Relaxed structures: CoNi3

In CoNi3, every Ni atom was replaced by Fe, Cu, Pd or Pt. Each began in the structure of CoNi3, and the atoms and the lattice relaxed within its symmetry.

CoNi3 (Pmmn), spin-polarized, relaxed in r2SCAN (VASP):
{"group": "Pmmn", "origin": 2, "cell": {"a": 4.015, "b": 4.914, "c": 4.288}, "sites": [["Co", "2a", 0.25, 0.25, 0.1645], ["Ni", "2b", 0.25, 0.75, 0.1608], ["Ni", "4e", 0.25, 0.0014, 0.6634]]}

CoPd3 (Pmmn), spin-polarized, relaxed in PBEsol (Quantum ESPRESSO):
{"group": "Pmmn", "origin": 2, "cell": {"a": 4.386, "b": 5.379, "c": 4.673}, "sites": [["Co", "2a", 0.25, 0.25, 0.1672], ["Pd", "2b", 0.25, 0.75, 0.1573], ["Pd", "4e", 0.25, 0.0008, 0.6677]]}

CoPd3 (Pmmn), spin-polarized, relaxed in r2SCAN (VASP):
{"group": "Pmmn", "origin": 2, "cell": {"a": 4.428, "b": 5.443, "c": 4.75}, "sites": [["Co", "2a", 0.25, 0.25, 0.1646], ["Pd", "2b", 0.25, 0.75, 0.1547], ["Pd", "4e", 0.25, 0.001, 0.6662]]}

CoPd3 (Pmmn), held on the lattice of CoNi3, spin-polarized, relaxed in PBEsol (Quantum ESPRESSO):
{"group": "Pmmn", "origin": 2, "cell": {"a": 3.99, "b": 4.903, "c": 4.255}, "sites": [["Co", "2a", 0.25, 0.25, 0.1685], ["Pd", "2b", 0.25, 0.75, 0.1575], ["Pd", "4e", 0.25, 0.0008, 0.6678]]}

CoPd3 (Pmmn), held on the lattice of CoNi3, spin-polarized, relaxed in r2SCAN (VASP):
{"group": "Pmmn", "origin": 2, "cell": {"a": 4.015, "b": 4.914, "c": 4.288}, "sites": [["Co", "2a", 0.25, 0.25, 0.1682], ["Pd", "2b", 0.25, 0.75, 0.1558], ["Pd", "4e", 0.25, 0.0009, 0.6669]]}
